Relaxed structures: InAlO3

One point defect at a time was put into InAlO3: Al vacancy (site 1 of 2); In vacancy (3-fold site); H interstitial. The perfect cell has 40 atoms. Its lattice was held, and the atoms relaxed.

InAlO3 (R3), relaxed in r2SCAN (VASP):
{"group": "R3", "cell": {"a": 5.087, "c": 14.954}, "sites": [["Al", "3a", 0, 0, 0.3115], ["Al", "3a", 0, 0, 0.9931], ["In", "3a", 0, 0, 0.5055], ["In", "3a", 0, 0, 0.7068], ["O", "9b", 0.0075, 0.3375, 0.5954], ["O", "9b", 0.0671, 0.7232, 0.0657]]}

InAlO3 (R3), relaxed in PBEsol (VASP):
{"group": "R3", "cell": {"a": 5.098, "c": 14.998}, "sites": [["Al", "3a", 0, 0, 0.3119], ["Al", "3a", 0, 0, 0.9932], ["In", "3a", 0, 0, 0.5054], ["In", "3a", 0, 0, 0.7057], ["O", "9b", 0.0078, 0.3368, 0.5954], ["O", "9b", 0.067, 0.7227, 0.0659]]}

A neutral Al vacancy (site 1 of 2) in InAlO3 (R3), 40-atom cell, spin-polarized, relaxed in r2SCAN (VASP):
{"group": "R3", "cell": {"a": 10.174, "c": 14.954}, "sites": [["Al", "3a", 0, 0, 0.3139], ["Al", "9b", 0.0041, 0.5006, 0.996], ["Al", "9b", 0.0075, 0.5003, 0.3137], ["In", "3a", 0, 0, 0.5044], ["In", "3a", 0, 0, 0.7091], ["In", "9b", 0.0177, 0.5115, 0.7057], ["In", "9b", 0.1678, 0.3433, 0.8382], ["O", "9b", 0.0023, 0.3306, 0.2626], ["O", "9b", 0.0036, 0.1983, 0.734], ["O", "9b", 0.0063, 0.8351, 0.2618], ["O", "9b", 0.0165, 0.1583, 0.3987], ["O", "9b", 0.0321, 0.668, 0.4016], ["O", "9b", 0.149, 0.6744, 0.5875], ["O", "9b", 0.1671, 0.1619, 0.5977], ["O", "9b", 0.1846, 0.0482, 0.0621]]}

A neutral Al vacancy (site 1 of 2) in InAlO3 (R3), 40-atom cell, spin-polarized, relaxed in PBEsol (VASP):
{"group": "R3", "cell": {"a": 10.196, "c": 14.998}, "sites": [["Al", "3a", 0, 0, 0.3105], ["Al", "9b", 0.0049, 0.5028, 0.3123], ["Al", "9b", 0.0051, 0.4988, 0.9938], ["In", "3a", 0, 0, 0.5018], ["In", "3a", 0, 0, 0.7031], ["In", "9b", 0.0208, 0.5129, 0.7055], ["In", "9b", 0.165, 0.83, 0.8405], ["O", "9b", 0.0019, 0.334, 0.9296], ["O", "9b", 0.0053, 0.1991, 0.7333], ["O", "9b", 0.0104, 0.838, 0.2595], ["O", "9b", 0.0137, 0.1572, 0.3973], ["O", "9b", 0.0344, 0.6711, 0.4003], ["O", "9b", 0.1479, 0.6674, 0.5931], ["O", "9b", 0.1666, 0.1592, 0.5966], ["O", "9b", 0.1886, 0.0507, 0.0688]]}

A neutral In vacancy (3-fold site) in InAlO3 (R3), 40-atom cell, spin-polarized, relaxed in r2SCAN (VASP):
{"group": "R3", "cell": {"a": 10.174, "c": 14.954}, "sites": [["Al", "3a", 0, 0, 0.315], ["Al", "3a", 0, 0, 0.995], ["Al", "9b", 0.0036, 0.5046, 0.3094], ["Al", "9b", 0.1641, 0.8278, 0.3225], ["In", "3a", 0, 0, 0.5155], ["In", "9b", 0.0057, 0.5077, 0.5069], ["In", "9b", 0.1678, 0.8309, 0.0437], ["O", "9b", 0.0011, 0.3359, 0.9286], ["O", "9b", 0.0021, 0.8389, 0.9323], ["O", "9b", 0.0052, 0.2017, 0.7269], ["O", "9b", 0.0065, 0.7029, 0.7317], ["O", "9b", 0.0321, 0.1645, 0.4011], ["O", "9b", 0.1562, 0.6715, 0.2536], ["O", "9b", 0.1652, 0.6678, 0.9305], ["O", "9b", 0.1763, 0.0333, 0.0691]]}

A neutral In vacancy (3-fold site) in InAlO3 (R3), 40-atom cell, spin-polarized, relaxed in PBEsol (VASP):
{"group": "R3", "cell": {"a": 10.196, "c": 14.998}, "sites": [["Al", "3a", 0, 0, 0.3139], ["Al", "3a", 0, 0, 0.9947], ["Al", "9b", 0.0036, 0.5032, 0.3109], ["Al", "9b", 0.1661, 0.8289, 0.3251], ["In", "3a", 0, 0, 0.5151], ["In", "9b", 0.0085, 0.5075, 0.5055], ["In", "9b", 0.1679, 0.8319, 0.0408], ["O", "9b", 0.0015, 0.8381, 0.9319], ["O", "9b", 0.0029, 0.3361, 0.928], ["O", "9b", 0.0057, 0.7012, 0.7325], ["O", "9b", 0.0073, 0.2039, 0.7257], ["O", "9b", 0.031, 0.1632, 0.4018], ["O", "9b", 0.1574, 0.6716, 0.2548], ["O", "9b", 0.164, 0.668, 0.9306], ["O", "9b", 0.1743, 0.0327, 0.0691]]}

A neutral H interstitial in InAlO3 (R3), 40-atom cell, relaxed in r2SCAN (VASP):
41
Lattice="5.0869 -2.9369 4.9848 0 5.8739 4.9848 -5.0869 -2.9369 4.9848" pbc="T T T"
H 0.172 -0.974 2.158
In -2.602 -1.476 2.613
In -0.021 2.981 2.576
O -0.772 -1.46 3.792
O 1.752 0.046 3.879
O -0.862 1.507 3.909
Al 0.014 0.017 4.642
In 2.537 -1.42 5.637
In -0.004 2.914 5.587
In -2.552 -1.446 5.737
O -1.578 -3.248 5.878
O 0.507 -1.411 5.913
O -1.461 0.276 5.94
O 3.605 0.311 5.945
O 1.009 1.173 5.936
O 3.482 -3.196 5.974
O -4.588 -1.409 5.983
O -2.026 3.002 5.993
O 0.768 4.733 6.373
In 0.071 -0.005 7.542
In -2.418 -4.406 7.563
O -0.745 1.549 8.78
O -0.78 -4.404 8.886
O 1.732 -2.915 8.911
O -0.859 -1.421 8.885
O -3.398 0.031 8.904
O 1.736 -0.022 8.901
O 1.719 2.971 8.878
O 4.287 1.504 8.959
O -3.452 2.879 9.02
Al -2.387 1.469 9.489
Al 0.022 -2.903 9.651
Al 2.545 1.491 9.673
Al -2.533 -1.449 9.827
Al 0.039 2.973 9.785
Al 2.56 -1.459 9.858
In 0.024 0.002 10.618
O 0.997 -1.772 10.948
O -2.04 0.126 10.869
O 1.041 1.757 10.924
Al -0.043 0.052 14.852

A neutral H interstitial in InAlO3 (R3), 40-atom cell, relaxed in PBEsol (VASP):
41
Lattice="5.0981 -2.9434 4.9992 0 5.8868 4.9992 -5.0981 -2.9434 4.9992" pbc="T T T"
H 0.152 -1.039 2.217
In -2.611 -1.478 2.615
In -0.022 2.99 2.586
O -0.752 -1.458 3.768
O 1.765 0.05 3.889
O -0.865 1.518 3.922
Al 0.018 0.022 4.651
In 2.545 -1.421 5.62
In -0.004 2.926 5.591
In -2.565 -1.449 5.715
O -1.58 -3.245 5.893
O 0.511 -1.411 5.923
O 3.481 -3.2 5.998
O -4.597 -1.408 6.012
O -1.465 0.267 5.955
O 3.612 0.311 5.968
O 1.008 1.179 5.954
O -2.031 3.009 6.012
O 0.759 4.735 6.414
In -2.422 -4.41 7.579
In 0.071 -0.005 7.555
O -0.743 1.55 8.803
O -0.789 -4.415 8.92
O 1.74 -2.931 8.946
O -0.857 -1.417 8.913
O -3.41 0.035 8.937
O 1.733 -0.024 8.926
O 1.727 2.98 8.9
O 4.302 1.505 8.99
O -3.461 2.896 9.054
Al -2.393 1.475 9.524
Al 0.018 -2.91 9.689
Al 2.551 1.495 9.704
Al 0.044 2.982 9.806
Al -0.045 -5.838 9.916
Al 2.567 -1.461 9.89
Al -2.537 -1.448 9.859
In 0.029 0.004 10.608
O -2.033 0.13 10.906
O 0.995 -1.771 10.986
O 1.04 1.757 10.958
